Crystal record: ZnCdTa2O7 (Imma)

ZnCdTa2O7 was modelled from Hg2Nb2O7 (Fd-3m) by replacing Hg by Cd, then replacing 50% of the Cd by Zn in an ordered pattern, then replacing Nb by Ta.

PBEsol: plane-wave DFT (our DFT code), gave the structure
HSE06@PBE: hybrid DFT (GPAW), at the PBEsol geometry
MACE-MPA-0: machine-learned potential, relaxed for itself

Computing times, on virtual CPUs of a shared Intel Xeon (Granite Rapids) server
Method | k-points | One run
PBEsol (our DFT code) | 4×4×4 | 2.3 min on 1 CPU
r2SCAN (our DFT code) | 4×4×4 | 1.7 min on 1 CPU
HSE06@PBE (GPAW) | 2×2×2 | not given
MACE-MPA-0 | n/a | under 1 s on 1 CPU
One run is the wall time to compute the 22-atom cell from scratch, at fixed geometry with those k-points, plus any analysis of its bands, orbitals and charges, which differs between methods.

A machine-learned potential finds that this structure, once disturbed, distorts and gains at least 10 meV per atom. In PBEsol, the valence edge lies off the points of symmetry and was only roughly located, which at times puts the hole mass 10% or more off.

data_ZnCdTa2O7
_symmetry_space_group_name_H-M 'Imma'
_symmetry_Int_Tables_number 74
_cell_length_a 7.187
_cell_length_b 7.316
_cell_length_c 10.303
_cell_angle_alpha 90
_cell_angle_beta 90
_cell_angle_gamma 90
loop_
_atom_site_label
_atom_site_fract_x
_atom_site_fract_y
_atom_site_fract_z
O1 0 0.75 0.1477
O2 0.3028 0.0538 0.1257
O3 0 0.25 0.5671
O4 0 0.25 0.1757
Ta1 0 0 0.5
Ta2 0.25 0.25 0.25
Cd1 0 0 0
Zn1 0.25 0.25 0.75

Ta has 6 O at 1.95 to 1.96 Å; Zn has 8 O at 2.08 to 2.60 Å; Cd has 8 O at 2.38 to 2.57 Å.

Property | Method and value
Band gap (eV) | PBEsol gives 1.77, HSE06@PBE gives 3.43
Formation energy (eV/atom) | PBEsol gives −2.243, MACE-MPA-0 gives −2.384
Volume per atom (Å³) | PBEsol gives 12.31, MACE-MPA-0 gives 12.90
Bulk modulus (GPa) | MACE-MPA-0 gives 153
Harmonic-mean electron mass (m_e) | PBEsol gives 0.296
Harmonic-mean hole mass (m_e) | PBEsol gives 1.27

In PBEsol the gap is indirect; the valence edge is mainly O p.

At 0 K, MACE-MPA-0 finds it unstable, with imaginary vibration at the zone centre (down to 106i cm⁻¹).